Relaxed structures: Ga2O3

In Ga2O3, a fraction x of the Ga atoms was replaced by Sc. Every composition used one cell of 10 atoms with 4 of these sites, and the atoms and the lattice relaxed.

ScGaO3 (R-3), relaxed in PBEsol:
{"group": "R-3", "cell": {"a": 5.175, "c": 14.799}, "sites": [["Ga", "6c", 0, 0, 0.3064], ["O", "18f", 0.0035, 0.3085, 0.4058], ["Sc", "3a", 0, 0, 0], ["Sc", "3b", 0, 0, 0.5]]}

Sc3GaO6 (R3), relaxed in PBEsol:
{"group": "R3", "cell": {"a": 5.269, "c": 14.706}, "sites": [["Ga", "3a", 0, 0, 0.6959], ["O", "9b", 0.0063, 0.3086, 0.4059], ["O", "9b", 0.0211, 0.7105, 0.594], ["Sc", "3a", 0, 0, 0.0034], ["Sc", "3a", 0, 0, 0.2997], ["Sc", "3a", 0, 0, 0.5013]]}
